Crystal record: Ti4WN5 (Immm)

Ti4WN5 was built from Ti4VN5 (Immm; itself made from TiN by substitution) by replacing V by W.

How was it computed?
Structure relaxed by PBEsol in the program VASP. Relaxed separately: the machine-learned potential SevenNet-0.

Computing times, on virtual CPUs of a shared AMD EPYC server
Method | k-points | One run
PBEsol (VASP) | 11×11×11 | 3.4 min on 4 CPUs
rSCAN (VASP) | 11×11×11 | 3 min on 8 CPUs
SevenNet-0 | n/a | under 1 s on 1 CPU
One run is the wall time to compute the 10-atom cell from scratch, at fixed geometry with those k-points, plus any analysis of its bands, orbitals and charges, which differs between methods.

A machine-learned potential finds that this structure, once disturbed, distorts and gains at least 12 meV per atom. The density of states is a broadened average over interpolated bands, and can be 20% or more from the value at the Fermi level itself.

Where are the atoms?
The crystal is orthorhombic (Immm). Its primitive cell in POSCAR format:
Ti4WN5
1.0
-2.9768 0 0
0 4.2142 0
1.4884 -2.1071 -7.5167
N Ti W
5 4 1
Direct
0.1995 0.6995 0.3991
0.8005 0.3005 0.6009
0.3969 0.8969 0.7939
0 0.5 0
0.6031 0.1031 0.2061
0.2027 0.2027 0.4055
0.7973 0.7973 0.5945
0.399 0.399 0.7979
0.601 0.601 0.2021
0 0 0

What does the calculation predict?
Property | Method and value
Formation energy (eV/atom) | PBEsol gives −1.599, SevenNet-0 gives −1.446
Volume per atom (Å³) | PBEsol gives 9.43, SevenNet-0 gives 9.71
Bulk modulus (GPa) | SevenNet-0 gives 301
Density of states at E_F (states/eV per atom) | PBEsol gives 0.44

It has no band gap in PBEsol, and the states at the Fermi level are mainly Ti d. The tight-binding model GFN1-xTB has no result, as it failed a test of convergence.

What is known of its stability?
At 0 K, SevenNet-0 finds it unstable, with imaginary vibration at the zone centre (down to 71i cm⁻¹).